Computed properties of CsZnSb (P63/mmc)

This crystal was derived from KZnSb (P63/mmc) by replacing K by Cs.

Method
The geometry is from HSE06 (VASP, 450 eV cutoff) under symmetry constraints. Values from r2SCAN (VASP) and the machine-learned potential SevenNet-0+D3(BJ) follow a separate relaxation.

Computing times, on virtual CPUs of a shared Intel Xeon server
Method | k-points | One run
HSE06 (VASP) | 5×5×2 | not given
r2SCAN (VASP) | 7×7×3 | not given
HLE17 (VASP) | 7×7×3 | not given
MS2 (GPAW) | 7×7×3 | 7.7 min on 2 CPUs
M06-SX (VASP) | 4×4×2 | not given
SevenNet-0+D3(BJ) | n/a | under 1 s on 1 CPU
One run is the wall time to compute the 6-atom cell from scratch, at fixed geometry with those k-points, plus any analysis of its bands, orbitals and charges, which differs between methods. Semilocal runs correct the energies, forces and stresses of HSE06 (VASP) for a coarse k-mesh, and a single run's time leaves them out.

Spin-orbit coupling is left out of the properties listed below, though the crystal holds Sb.

Structure
Hexagonal, P63/mmc (No. 194), with a = 4.595 Å, c = 12.153 Å
Cs 2a (0, 0, 0)
Zn 2c (1/3, 2/3, 1/4)
Sb 2d (2/3, 1/3, 1/4)

Stability
At 0 K, PBEsol in the program Quantum ESPRESSO finds no imaginary vibration at the zone centre.

Properties
Property | HSE06 | r2SCAN | SevenNet-0+D3(BJ)
Band gap (eV) | 1.08 | 0.83 | n/a
Formation energy (eV/atom) | −0.469 | −0.508 | −0.363
Volume per atom (Å³) | 37.03 | 36.63 | 35.32
Bulk modulus (GPa) | n/a | n/a | 18
Harmonic-mean hole mass (m_e) | n/a | 0.11 | n/a

In HSE06 the gap is direct; the valence edge is mainly Sb p; the conduction edge is mainly Sb s and Zn s. All-electron LDA in the program FLEUR disagrees on the band gap, giving 0.18 eV. LDA in the program GPAW disagrees on the band gap, giving 0.38 eV.

Experiment
The measured lattice constant a is 4.5588 Å at 100 K (Owens-Baird et al., 2020), while HSE06 gives 4.595 Å. The measured lattice constant c is 11.9246 Å at 100 K (Owens-Baird et al., 2020), while HSE06 gives 12.153 Å.